Computed properties of NiCu6 (R-3m)

This crystal was derived from PdAg6 (R-3m) by replacing Pd by Ni, then replacing Ag by Cu.

We optimised the atoms and lattice with plane-wave r2SCAN in VASP, keeping the symmetry. For comparison we relaxed it with the machine-learned potential PET-OMat-S.

Computing times, on virtual CPUs of a shared Intel Xeon server
Method | k-points | One run
r2SCAN (VASP) | 10×10×10 | 2.7 min on 8 CPUs
SCAN+rVV10 (VASP) | 10×10×10 | 6.9 min on 4 CPUs
PET-OMat-S | n/a | under 1 s on 1 CPU
One run is the wall time to compute the 7-atom cell from scratch, at fixed geometry with those k-points, plus any analysis of its bands, orbitals and charges, which differs between methods.

A machine-learned potential finds that this structure, once disturbed, distorts and gains at least 36 meV per atom. The properties listed below are for a state with no moment on Ni. The density of states is a broadened average over interpolated bands, and can be 20% or more from the value at the Fermi level itself.

data_NiCu6
_symmetry_space_group_name_H-M 'R-3m'
_symmetry_Int_Tables_number 166
_cell_length_a 4.003
_cell_length_b 4.003
_cell_length_c 17.161
_cell_angle_alpha 90
_cell_angle_beta 90
_cell_angle_gamma 120
loop_
_atom_site_label
_atom_site_fract_x
_atom_site_fract_y
_atom_site_fract_z
Ni1 0 0 0
Cu1 0 0 0.1424
Cu2 0 0 0.2856
Cu3 0 0 0.4275

Property | Method and value
Formation energy (eV/atom) | r2SCAN gives 0.046, PET-OMat-S gives 0.036
Volume per atom (Å³) | r2SCAN gives 11.34, PET-OMat-S gives 11.66
Density of states at E_F (states/eV per atom) | r2SCAN gives 0.36

It has no band gap in r2SCAN, and the states at the Fermi level are mainly Cu d and Ni d. The tight-binding model GFN1-xTB disagrees on the volume per atom, giving 13.74 Å³.

At 0 K, PET-OMat-S finds almost no stiffness against one strain. In r2SCAN it is unstable against its elements.